Relaxed structures: Cu2ZrP2

A uniaxial stress strained Cu2ZrP2 along [0001]. Positive strain is tensile. The atoms and the rest of the lattice relaxed, so that the only stress is the imposed one.

Cu2ZrP2 (P-3m1), relaxed in MS-PBEl (VASP):
{"group": "P-3m1", "cell": {"a": 3.805, "c": 6.13}, "sites": [["Cu", "2d", "1/3", "2/3", 0.361], ["P", "2d", "1/3", "2/3", 0.7478], ["Zr", "1a", 0, 0, 0]]}

Cu2ZrP2 (P-3m1), relaxed in r2SCAN+SOC (our DFT code):
{"group": "P-3m1", "cell": {"a": 3.8, "c": 6.158}, "sites": [["Cu", "2d", "1/3", "2/3", 0.3613], ["P", "2d", "1/3", "2/3", 0.748], ["Zr", "1a", 0, 0, 0]]}

Cu2ZrP2 (P-3m1), +1.5% uniaxial strain along [0001], relaxed in r2SCAN (our DFT code):
{"group": "P-3m1", "cell": {"a": 3.786, "c": 6.251}, "sites": [["Cu", "2d", "1/3", "2/3", 0.3636], ["P", "2d", "1/3", "2/3", 0.7484], ["Zr", "1a", 0, 0, 0]]}

Cu2ZrP2 (P-3m1), +1.5% uniaxial strain along [0001], relaxed in PBEsol (our DFT code):
{"group": "P-3m1", "cell": {"a": 3.758, "c": 6.177}, "sites": [["Cu", "2d", "1/3", "2/3", 0.3611], ["P", "2d", "1/3", "2/3", 0.7475], ["Zr", "1a", 0, 0, 0]]}

Cu2ZrP2 (P-3m1), +1.5% uniaxial strain along [0001], relaxed in MS-PBEl (VASP):
{"group": "P-3m1", "cell": {"a": 3.79, "c": 6.223}, "sites": [["Cu", "2d", "1/3", "2/3", 0.365], ["P", "2d", "1/3", "2/3", 0.7483], ["Zr", "1a", 0, 0, 0]]}

Cu2ZrP2 (P-3m1), +1.5% uniaxial strain along [0001], relaxed in r2SCAN+SOC (our DFT code):
{"group": "P-3m1", "cell": {"a": 3.786, "c": 6.251}, "sites": [["Cu", "2d", "1/3", "2/3", 0.3637], ["P", "2d", "1/3", "2/3", 0.7484], ["Zr", "1a", 0, 0, 0]]}

Cu2ZrP2 (P-3m1), +1.5% uniaxial strain along [0001], relaxed in HSE06 (our DFT code):
{"group": "P-3m1", "cell": {"a": 3.799, "c": 6.261}, "sites": [["Cu", "2d", "1/3", "2/3", 0.3646], ["P", "2d", "1/3", "2/3", 0.7537], ["Zr", "1a", 0, 0, 0]]}

Cu2ZrP2 (P-3m1), +1.5% uniaxial strain along [0001], relaxed in LDA (CP2K):
{"group": "P-3m1", "cell": {"a": 3.735, "c": 6.139}, "sites": [["Cu", "2d", "1/3", "2/3", 0.3606], ["P", "2d", "1/3", "2/3", 0.7479], ["Zr", "1a", 0, 0, 0]]}

Cu2ZrP2 (P-3m1), +3% uniaxial strain along [0001], relaxed in r2SCAN (our DFT code):
{"group": "P-3m1", "cell": {"a": 3.773, "c": 6.343}, "sites": [["Cu", "2d", "1/3", "2/3", 0.3658], ["P", "2d", "1/3", "2/3", 0.7489], ["Zr", "1a", 0, 0, 0]]}

Cu2ZrP2 (P-3m1), +3% uniaxial strain along [0001], relaxed in PBEsol (our DFT code):
{"group": "P-3m1", "cell": {"a": 3.744, "c": 6.269}, "sites": [["Cu", "2d", "1/3", "2/3", 0.3638], ["P", "2d", "1/3", "2/3", 0.7479], ["Zr", "1a", 0, 0, 0]]}

Cu2ZrP2 (P-3m1), +3% uniaxial strain along [0001], relaxed in MS-PBEl (VASP):
{"group": "P-3m1", "cell": {"a": 3.777, "c": 6.315}, "sites": [["Cu", "2d", "1/3", "2/3", 0.3661], ["P", "2d", "1/3", "2/3", 0.7485], ["Zr", "1a", 0, 0, 0]]}

Cu2ZrP2 (P-3m1), +3% uniaxial strain along [0001], relaxed in r2SCAN+SOC (our DFT code):
{"group": "P-3m1", "cell": {"a": 3.773, "c": 6.343}, "sites": [["Cu", "2d", "1/3", "2/3", 0.3658], ["P", "2d", "1/3", "2/3", 0.7488], ["Zr", "1a", 0, 0, 0]]}

Cu2ZrP2 (P-3m1), +3% uniaxial strain along [0001], relaxed in HSE06 (our DFT code):
{"group": "P-3m1", "cell": {"a": 3.787, "c": 6.353}, "sites": [["Cu", "2d", "1/3", "2/3", 0.3664], ["P", "2d", "1/3", "2/3", 0.7543], ["Zr", "1a", 0, 0, 0]]}

Cu2ZrP2 (P-3m1), +3% uniaxial strain along [0001], relaxed in LDA (CP2K):
{"group": "P-3m1", "cell": {"a": 3.721, "c": 6.23}, "sites": [["Cu", "2d", "1/3", "2/3", 0.3633], ["P", "2d", "1/3", "2/3", 0.7485], ["Zr", "1a", 0, 0, 0]]}

Cu2ZrP2 (P-3m1), +4.5% uniaxial strain along [0001], relaxed in r2SCAN (our DFT code):
{"group": "P-3m1", "cell": {"a": 3.76, "c": 6.435}, "sites": [["Cu", "2d", "1/3", "2/3", 0.3676], ["P", "2d", "1/3", "2/3", 0.7494], ["Zr", "1a", 0, 0, 0]]}

Cu2ZrP2 (P-3m1), +4.5% uniaxial strain along [0001], relaxed in PBEsol (our DFT code):
{"group": "P-3m1", "cell": {"a": 3.73, "c": 6.36}, "sites": [["Cu", "2d", "1/3", "2/3", 0.366], ["P", "2d", "1/3", "2/3", 0.7484], ["Zr", "1a", 0, 0, 0]]}

Cu2ZrP2 (P-3m1), +4.5% uniaxial strain along [0001], relaxed in MS-PBEl (VASP):
{"group": "P-3m1", "cell": {"a": 3.763, "c": 6.407}, "sites": [["Cu", "2d", "1/3", "2/3", 0.3682], ["P", "2d", "1/3", "2/3", 0.7491], ["Zr", "1a", 0, 0, 0]]}

Cu2ZrP2 (P-3m1), +4.5% uniaxial strain along [0001], relaxed in r2SCAN+SOC (our DFT code):
{"group": "P-3m1", "cell": {"a": 3.76, "c": 6.435}, "sites": [["Cu", "2d", "1/3", "2/3", 0.3676], ["P", "2d", "1/3", "2/3", 0.7494], ["Zr", "1a", 0, 0, 0]]}

Cu2ZrP2 (P-3m1), +4.5% uniaxial strain along [0001], relaxed in HSE06 (our DFT code):
{"group": "P-3m1", "cell": {"a": 3.775, "c": 6.446}, "sites": [["Cu", "2d", "1/3", "2/3", 0.3678], ["P", "2d", "1/3", "2/3", 0.7552], ["Zr", "1a", 0, 0, 0]]}

Cu2ZrP2 (P-3m1), +4.5% uniaxial strain along [0001], relaxed in LDA (CP2K):
{"group": "P-3m1", "cell": {"a": 3.706, "c": 6.321}, "sites": [["Cu", "2d", "1/3", "2/3", 0.3658], ["P", "2d", "1/3", "2/3", 0.7491], ["Zr", "1a", 0, 0, 0]]}

Cu2ZrP2 (P-3m1), +4.5% uniaxial strain along [0001], other dimensions held, relaxed in r2SCAN (our DFT code):
{"group": "P-3m1", "cell": {"a": 3.8, "c": 6.435}, "sites": [["Cu", "2d", "1/3", "2/3", 0.3654], ["P", "2d", "1/3", "2/3", 0.7495], ["Zr", "1a", 0, 0, 0]]}

Cu2ZrP2 (P-3m1), +4.5% uniaxial strain along [0001], other dimensions held, relaxed in PBEsol (our DFT code):
{"group": "P-3m1", "cell": {"a": 3.773, "c": 6.36}, "sites": [["Cu", "2d", "1/3", "2/3", 0.3635], ["P", "2d", "1/3", "2/3", 0.7482], ["Zr", "1a", 0, 0, 0]]}

Cu2ZrP2 (P-3m1), +4.5% uniaxial strain along [0001], other dimensions held, relaxed in MS-PBEl (VASP):
{"group": "P-3m1", "cell": {"a": 3.805, "c": 6.407}, "sites": [["Cu", "2d", "1/3", "2/3", 0.3662], ["P", "2d", "1/3", "2/3", 0.7491], ["Zr", "1a", 0, 0, 0]]}

Cu2ZrP2 (P-3m1), +4.5% uniaxial strain along [0001], other dimensions held, relaxed in r2SCAN+SOC (our DFT code):
{"group": "P-3m1", "cell": {"a": 3.8, "c": 6.435}, "sites": [["Cu", "2d", "1/3", "2/3", 0.3655], ["P", "2d", "1/3", "2/3", 0.7495], ["Zr", "1a", 0, 0, 0]]}

Cu2ZrP2 (P-3m1), +4.5% uniaxial strain along [0001], other dimensions held, relaxed in HSE06 (our DFT code):
{"group": "P-3m1", "cell": {"a": 3.812, "c": 6.446}, "sites": [["Cu", "2d", "1/3", "2/3", 0.3661], ["P", "2d", "1/3", "2/3", 0.7555], ["Zr", "1a", 0, 0, 0]]}

Cu2ZrP2 (P-3m1), +4.5% uniaxial strain along [0001], other dimensions held, relaxed in LDA (CP2K):
{"group": "P-3m1", "cell": {"a": 3.75, "c": 6.321}, "sites": [["Cu", "2d", "1/3", "2/3", 0.3632], ["P", "2d", "1/3", "2/3", 0.7488], ["Zr", "1a", 0, 0, 0]]}
